Relaxed structures: GeO2

Films of GeO2 with (100) faces were cut to different thicknesses. Each has the bulk's composition, and bare surfaces. The in-plane lattice was held at the bulk's, and all atoms relaxed.

The (100) surface of GeO2 (P42/mnm), 15.6 Å film, relaxed in PBE (Quantum ESPRESSO):
21
Lattice="4.4803 0 0 0 2.9048 0 0 0 28.1251" pbc="T T F"
O 2.854 0 6.356
Ge 2.323 1.452 7.347
O 1.225 0 8.121
O 3.55 1.452 8.75
Ge 0.007 0 9.572
O 0.87 1.452 10.429
O 3.113 0 10.962
Ge 2.242 1.452 11.819
O 1.368 0 12.676
O 3.609 1.452 13.205
Ge 0 0 14.063
O 0.871 1.452 14.92
O 3.112 0 15.449
Ge 2.238 1.452 16.306
O 1.368 0 17.163
O 3.611 1.452 17.696
Ge 4.473 0 18.553
O 0.931 1.452 19.375
O 3.255 0 20.004
Ge 2.157 1.452 20.779
O 1.627 0 21.769

The (100) surface of GeO2 (P42/mnm), 20.1 Å film, relaxed in PBE (Quantum ESPRESSO):
27
Lattice="4.4803 0 0 0 2.9048 0 0 0 32.5923" pbc="T T F"
O 2.853 0 6.348
Ge 2.323 1.452 7.339
O 1.225 0 8.113
O 3.55 1.452 8.741
Ge 0.007 0 9.564
O 0.87 1.452 10.42
O 3.112 0 10.954
Ge 2.242 1.452 11.81
O 1.369 0 12.667
O 3.61 1.452 13.195
Ge 0 0 14.054
O 0.87 1.452 14.913
O 3.11 0 15.437
Ge 2.24 1.452 16.296
O 1.37 0 17.155
O 3.61 1.452 17.68
Ge 0 0 18.539
O 0.87 1.452 19.397
O 3.111 0 19.925
Ge 2.238 1.452 20.782
O 1.368 0 21.639
O 3.611 1.452 22.172
Ge 4.473 0 23.029
O 0.93 1.452 23.851
O 3.255 0 24.479
Ge 2.157 1.452 25.254
O 1.627 0 26.244
